Relaxed structures: C

Biaxial strain was applied to pure C in the (0001) plane. Positive strain is tensile. The atoms and the rest of the lattice relaxed, so that the only stress is the imposed one.

C (P63/mmc), relaxed in optB88-vdW (SIESTA):
{"group": "P6_3/mmc", "cell": {"a": 2.499, "c": 6.449}, "sites": [["C", "2b", 0, 0, 0.25], ["C", "2c", "1/3", "2/3", 0.25]]}

C (P63/mmc), -1% biaxial strain in the (0001) plane, relaxed in optB88-vdW (SIESTA):
{"group": "P6_3/mmc", "cell": {"a": 2.474, "c": 6.411}, "sites": [["C", "2b", 0, 0, 0.25], ["C", "2c", "1/3", "2/3", 0.25]]}

C (P63/mmc), -0.5% biaxial strain in the (0001) plane, relaxed in optB88-vdW (SIESTA):
{"group": "P6_3/mmc", "cell": {"a": 2.487, "c": 6.432}, "sites": [["C", "2b", 0, 0, 0.25], ["C", "2c", "1/3", "2/3", 0.25]]}
